Relaxed structures: Fe4IrAl5

In Fe4IrAl5, every Al atom was replaced by Ga, Cd or In. Each began in the structure of Fe4IrAl5, and the atoms and the lattice relaxed within its symmetry.

Fe4IrGa5 (P4/mmm), held on the lattice of Fe4IrAl5, spin-polarized, relaxed in PBEsol (VASP):
{"group": "P4/mmm", "cell": {"a": 2.883, "c": 14.312}, "sites": [["Fe", "2g", 0, 0, 0.2082], ["Fe", "2g", 0, 0, 0.4025], ["Ga", "1d", 0.5, 0.5, 0.5], ["Ga", "2h", 0.5, 0.5, 0.112], ["Ga", "2h", 0.5, 0.5, 0.3045], ["Ir", "1a", 0, 0, 0]]}
